Crystal record: SrCaPd2Sn4Si2 (C2)

SrCaPd2Sn4Si2 was derived from CaPdGa2Si (Imm2) by replacing 50% of the Ca by Sr in an ordered pattern, then replacing Ga by Sn.

Structure relaxed by r2SCAN in our DFT code. Relaxed separately: PBEsol (our DFT code), the machine-learned potential PET-OMAD-S and the hybrid HSEsol (our DFT code).

Computing times, on virtual CPUs of a shared AMD EPYC server
Method | k-points | One run
r2SCAN (our DFT code) | 6×5×6 | 2.8 min on 1 CPU
r2SCAN (VASP) | 6×5×6 | not given
PBEsol (our DFT code) | 6×5×6 | 1.8 min on 1 CPU
r2SCAN+SOC (our DFT code) | 6×5×6 | 2.2 min on 4 CPUs
r2SCAN-L (VASP) | 6×5×6 | not given
HSEsol (our DFT code) | 6×5×6 | 98 s on 8 CPUs
HSE06 (our DFT code) | 6×5×6 | 93 s on 8 CPUs
PET-OMAD-S | n/a | under 1 s on 1 CPU
One run is the wall time to compute the 10-atom cell from scratch, at fixed geometry with those k-points, plus any analysis of its bands, orbitals and charges, which differs between methods.

A machine-learned potential finds that this structure, once disturbed, distorts and gains at least 58 meV per atom. HSEsol tends to make a metal's bands too wide and its moments too large, so a GGA is often nearer to measurement. HSEsol is HSE06's screened hybrid on PBEsol in place of PBE. The density of states is a broadened average over interpolated bands, and can be 20% or more from the value at the Fermi level itself.

The crystal is monoclinic (C2). Its primitive cell in fractional coordinates:
a, b, c = 6.717, 6.59, 6.347 Å; α, β, γ = 94.18°, 121.95°, 82.08°
Si 0.1555 0.5 0.3109
Si 0.6184 0 0.2369
Sr 0.0036 0 0.0073
Ca 0.4716 0.5 0.9433
Sn 0.3745 0 0.749
Sn 0.9144 0.5 0.8288
Sn 0.5099 0.7374 0.451
Sn 0.9412 0.2626 0.451
Pd 0.9521 0.725 0.4795
Pd 0.5274 0.275 0.4795

At 0 K, PET-OMAD-S finds it unstable, with imaginary vibration at the zone centre (down to 62i cm⁻¹).

Formation energy (eV/atom): r2SCAN gives −0.352, PBEsol gives −0.398, PET-OMAD-S gives −0.397
Volume per atom (Å³): r2SCAN gives 23.61, PBEsol gives 22.87, PET-OMAD-S gives 22.90, HSEsol gives 22.69
Density of states at E_F (states/eV per atom): r2SCAN gives 0.33, PBEsol gives 0.37, HSEsol gives 0.28

It has no band gap in r2SCAN. It has none in HSEsol or HSE06 either.